Computed properties of Rh4Al (I4/m)

The starting structure is a calculated one from the Alexandria database (agm003193244).

We optimised the atoms and lattice with plane-wave r2SCAN in our DFT code, keeping the symmetry. For comparison we relaxed it with PBEsol (our DFT code), the machine-learned potential PET-MAD-S 1.6 and the hybrid HSE06 (our DFT code).

Computing times, on virtual CPUs of a shared AMD EPYC server
Method | k-points | One run
r2SCAN (our DFT code) | 12×12×12 | 55 s on 1 CPU
r2SCAN (VASP) | 12×12×12 | not given
PBEsol (our DFT code) | 12×12×12 | 41 s on 1 CPU
r2SCAN+D3(BJ) (our DFT code) | 12×12×12 | 40 s on 1 CPU
HSE06 (our DFT code) | 11×11×11 | 54 s on 8 CPUs
PET-MAD-S 1.6 | n/a | under 1 s on 1 CPU
PBEsol+DMFT (w2dynamics) | 10×10×10 | not given
One run is the wall time to compute the 5-atom cell from scratch, at fixed geometry with those k-points, plus any analysis of its bands, orbitals and charges, which differs between methods. DMFT's k-points and times are for primitive cells, which can have fewer atoms, and one run covers its bands and all the iterations of its loop.

HSE06 tends to make a metal's bands too wide and its moments too large, so a GGA is often nearer to measurement. The density of states is a broadened average over interpolated bands, and can be 20% or more from the value at the Fermi level itself. The k-mesh alone can make changes of about 3% in the density of states, so its trend here is hardly resolved.

The crystal is tetragonal, I4/m (No. 87), with a = 5.980 Å, c = 3.827 Å. Its sites are Al 2a (0, 0, 0); Rh 8h (0.198, 0.397, 0).

Formation energy (eV/atom): r2SCAN gives −0.409, PBEsol gives −0.384, PET-MAD-S 1.6 gives −0.406, HSE06 gives −0.507
Bulk modulus (GPa): PBEsol gives 254, PET-MAD-S 1.6 gives 221, HSE06 gives 252
Density of states within 0.4 eV of E_F (states/eV per atom): r2SCAN gives 0.91, PBEsol gives 0.95, HSE06 gives 0.59
Shear modulus (GPa): PBEsol gives 118, PET-MAD-S 1.6 gives 94, HSE06 gives 117

At 0 K, PBEsol finds no imaginary vibration at the zone centre.